MgAu8Ga2 (C2/m)

The starting structure is a calculated one from the Alexandria database (agm003515887).

Structure relaxed by PBEsol in our DFT code. Also run on that structure: the hybrid HSE06 (our DFT code). Relaxed separately: the machine-learned potential PET-OMat-S.

Computing times, on virtual CPUs of a shared Intel Xeon server
Method | k-points | One run
PBEsol (our DFT code) | 8×5×8 | 3.1 min on 2 CPUs
r2SCAN (VASP) | 8×5×8 | not given
MS0 (VASP) | 8×5×8 | not given
HSE06 (our DFT code) | 8×5×8 | 1.9 min on 16 CPUs
PET-OMat-S | n/a | under 1 s on 1 CPU
One run is the wall time to compute the 11-atom cell from scratch, at fixed geometry with those k-points, plus any analysis of its bands, orbitals and charges, which differs between methods.

HSE06 tends to make a metal's bands too wide and its moments too large, so a GGA is often nearer to measurement. The density of states is a broadened average over interpolated bands, and can be 20% or more from the value at the Fermi level itself.

Property | Method and value
Formation energy (eV/atom) | PBEsol gives −0.232, PET-OMat-S gives −0.234
Volume per atom (Å³) | PBEsol gives 16.79, PET-OMat-S gives 17.72
Bulk modulus (GPa) | PBEsol gives 136, PET-OMat-S gives 102
Density of states within 0.4 eV of E_F (states/eV per atom) | PBEsol gives 0.26, HSE06 gives 0.21
Shear modulus (GPa) | PBEsol gives 26, PET-OMat-S gives 17
Debye temperature from elasticity (K) | PBEsol gives 170, PET-OMat-S gives 140
Highest phonon at Γ (cm⁻¹) | PBEsol gives 258, PET-OMat-S gives 235

It has no band gap in PBEsol. It has none in HSE06 either.

At 0 K, PBEsol finds no imaginary vibration at the zone centre.

data_MgAu8Ga2
_symmetry_space_group_name_H-M 'C2/m'
_symmetry_Int_Tables_number 12
_cell_length_a 14.992
_cell_length_b 3.974
_cell_length_c 6.568
_cell_angle_alpha 90
_cell_angle_beta 109.25
_cell_angle_gamma 90
loop_
_atom_site_label
_atom_site_fract_x
_atom_site_fract_y
_atom_site_fract_z
Mg1 0 0 0
Ga1 0.2877 0 0.3402
Au1 0.0959 0 0.4601
Au2 0.8233 0 0.0727
Au3 0.6503 0 0.218
Au4 0.4599 0 0.2602